Relaxed structures: SnO

A uniaxial stress strained SnO along [001]. Positive strain is tensile. The atoms and the rest of the lattice relaxed, so that the only stress is the imposed one.

SnO (Pmn21), relaxed in PBEsol+D3(BJ) (SIESTA) (doubtful: it relaxed to a cell whose proportions differ from the given one's by over 8%):
{"group": "Pmn2_1", "cell": {"a": 3.335, "b": 5.697, "c": 3.433}, "sites": [["O", "2a", 0, 0.8687, 0.677], ["Sn", "2a", 0, 0.2434, 0.573]]}

SnO (Pmn21), -1% uniaxial strain along [001], relaxed in PBE+D3(BJ) (VASP) (doubtful):
{"group": "Pmn2_1", "cell": {"a": 3.356, "b": 5.738, "c": 3.829}, "sites": [["O", "2a", 0, 0.8811, 0.7177], ["Sn", "2a", 0, 0.2356, 0.5323]]}

SnO (Pmn21), -1% uniaxial strain along [001], relaxed in PBEsol+D3(BJ) (SIESTA) (doubtful: it relaxed to a cell whose proportions differ from the given one's by over 8%):
{"group": "Pmn2_1", "cell": {"a": 3.341, "b": 5.712, "c": 3.398}, "sites": [["O", "2a", 0, 0.8688, 0.6738], ["Sn", "2a", 0, 0.2434, 0.5762]]}

SnO (Pmn21), -0.5% uniaxial strain along [001], relaxed in PBE+D3(BJ) (VASP) (doubtful):
{"group": "Pmn2_1", "cell": {"a": 3.353, "b": 5.73, "c": 3.848}, "sites": [["O", "2a", 0, 0.8814, 0.7186], ["Sn", "2a", 0, 0.2357, 0.5314]]}

SnO (Pmn21), -0.5% uniaxial strain along [001], relaxed in PBEsol+D3(BJ) (SIESTA) (doubtful: it relaxed to a cell whose proportions differ from the given one's by over 8%):
{"group": "Pmn2_1", "cell": {"a": 3.337, "b": 5.705, "c": 3.415}, "sites": [["O", "2a", 0, 0.8687, 0.6752], ["Sn", "2a", 0, 0.2434, 0.5748]]}

SnO (Pmn21), +0.5% uniaxial strain along [001], relaxed in PBE+D3(BJ) (VASP) (doubtful):
{"group": "Pmn2_1", "cell": {"a": 3.348, "b": 5.715, "c": 3.887}, "sites": [["O", "2a", 0, 0.8821, 0.7205], ["Sn", "2a", 0, 0.2357, 0.5295]]}

SnO (Pmn21), +0.5% uniaxial strain along [001], relaxed in PBEsol+D3(BJ) (SIESTA) (doubtful: it relaxed to a cell whose proportions differ from the given one's by over 8%):
{"group": "Pmn2_1", "cell": {"a": 3.333, "b": 5.69, "c": 3.45}, "sites": [["O", "2a", 0, 0.8688, 0.6787], ["Sn", "2a", 0, 0.2434, 0.5713]]}

SnO (Pmn21), +1% uniaxial strain along [001], relaxed in PBE+D3(BJ) (VASP) (doubtful):
{"group": "Pmn2_1", "cell": {"a": 3.346, "b": 5.706, "c": 3.906}, "sites": [["O", "2a", 0, 0.8824, 0.7214], ["Sn", "2a", 0, 0.2358, 0.5286]]}

SnO (Pmn21), +1% uniaxial strain along [001], relaxed in PBEsol+D3(BJ) (SIESTA) (doubtful: it relaxed to a cell whose proportions differ from the given one's by over 8%):
{"group": "Pmn2_1", "cell": {"a": 3.331, "b": 5.683, "c": 3.467}, "sites": [["O", "2a", 0, 0.8688, 0.6802], ["Sn", "2a", 0, 0.2435, 0.5698]]}

SnO (Pmn21), +1% uniaxial strain along [001], other dimensions held, relaxed in PBE+D3(BJ) (VASP) (doubtful):
{"group": "Pmn2_1", "cell": {"a": 3.351, "b": 5.722, "c": 3.906}, "sites": [["O", "2a", 0, 0.8828, 0.7217], ["Sn", "2a", 0, 0.2351, 0.5284]]}

SnO (Pmn21), +1% uniaxial strain along [001], other dimensions held, relaxed in PBEsol+D3(BJ) (SIESTA) (doubtful: it relaxed to a cell whose proportions differ from the given one's by over 8%):
{"group": "Pmn2_1", "cell": {"a": 3.335, "b": 5.698, "c": 3.467}, "sites": [["O", "2a", 0, 0.8691, 0.6805], ["Sn", "2a", 0, 0.2428, 0.5695]]}
